Cu4GeSiSb4 (Amm2)

Cu4GeSiSb4 was modelled from Au4PbSiSb4 (Amm2; itself made from Au2PbP2 by substitution) by replacing Pb by Ge, then replacing Au by Cu.

PBEsol: plane-wave DFT (GPAW), gave the structure
PET-OMAD-S: machine-learned potential, relaxed for itself

Computing times, on virtual CPUs of a shared server
Method | k-points | One run
PBEsol (GPAW) | 3×13×13 | 6.3 min on 8 CPUs
PET-OMAD-S | n/a | under 1 s on 1 CPU
One run is the wall time to compute the 10-atom cell from scratch, at fixed geometry with those k-points, plus any analysis of its bands, orbitals and charges, which differs between methods.

An atom moved by 0.9 Å as the cell relaxed, so its bonds may not be those that it was built with. The cell's proportions changed by 29% as it relaxed. A machine-learned potential finds that this structure, once disturbed, distorts and gains at least 95 meV per atom. The density of states is a broadened average over interpolated bands, and can be 20% or more from the value at the Fermi level itself.

The crystal is orthorhombic (Amm2). Its primitive cell in extended XYZ format, in Å:
10
Lattice="10.3075 0 0 0 1.5623 6.1251 0 -1.5623 6.1251" pbc="T T T"
Si 0 0 6.723
Sb 7.727 0 2.159
Sb 1.652 0 11.192
Sb 8.655 0 11.192
Sb 2.581 0 2.159
Cu 3.969 0 12.196
Cu 5.154 0 2.149
Cu 6.339 0 12.196
Cu 0 0 9.035
Ge 5.154 0 4.499

Method | Formation energy (eV/atom) | Volume per atom (Å³) | Density of states at E_F (states/eV per atom)
PBEsol | 0.279 | 19.73 | 0.45
PET-OMAD-S | 0.273 | 19.69 | n/a

It has no band gap in PBEsol. Local-orbital PBE in the program CP2K disagrees on the volume per atom, giving 21.32 Å³.

At 0 K, PET-OMAD-S finds it unstable, with imaginary vibration at the zone centre (down to 42i cm⁻¹). In PBEsol it is unstable against its elements.